Crystal record: Fe12GaGe3 (Imm2)

Fe12GaGe3 was derived from Fe3Ge (P63/mmc) by replacing 25% of the Ge by Ga in an ordered pattern.

Method
PBEsol: plane-wave DFT (GPAW), gave the structure
PET-OMat-S: machine-learned potential, relaxed for itself
r2SCAN: meta-GGA DFT (VASP), at the PBEsol geometry

Computing times, on virtual CPUs of a shared AMD EPYC server
Method | k-points | One run
PBEsol (GPAW) | 7×7×7 | 9.7 min on 8 CPUs
r2SCAN (VASP) | 7×7×7 | not given
PET-OMat-S | n/a | under 1 s on 1 CPU
One run is the wall time to compute the 16-atom cell from scratch, at fixed geometry with those k-points, plus any analysis of its bands, orbitals and charges, which differs between methods.

The density of states is a broadened average over interpolated bands, and can be 20% or more from the value at the Fermi level itself. The spins were started parallel, and another order may lie lower.

Structure
Orthorhombic, Imm2 (No. 44), with a = 5.088 Å, b = 8.300 Å, c = 8.811 Å
Fe 4c (0.257, 0, 0.581), 4c (0.243, 0, 0.081), 8e (0.257, 0.250, 0.419), 2a (0, 0, 0.839), 2b (1/2, 0, 0.337), 4d (0, 0.250, 0.162)
Ga 2b (0, 1/2, 0.333)
Ge 2a (0, 0, 0.333), 4d (0, 0.249, 2/3)

Stability
At 0 K, PET-OMat-S finds no imaginary vibration in a supercell of 32 atoms. Its PBEsol energy of mixing from Fe3Ge and Fe3Ga in the P63/mmc structure is −4 meV/atom.

Properties
Property | Method and value
Formation energy (eV/atom) | PBEsol gives −0.135, PET-OMat-S gives −0.102
Spin moment per atom (μB) | PBEsol gives 1.55, r2SCAN gives 1.81
Volume per atom (Å³) | PBEsol gives 11.63, PET-OMat-S gives 12.00
Bulk modulus (GPa) | PET-OMat-S gives 123
Density of states within 0.4 eV of E_F (states/eV per atom) | PBEsol gives 0.83, r2SCAN gives 0.55

It has no band gap in PBEsol, and the states at the Fermi level are mainly Fe d.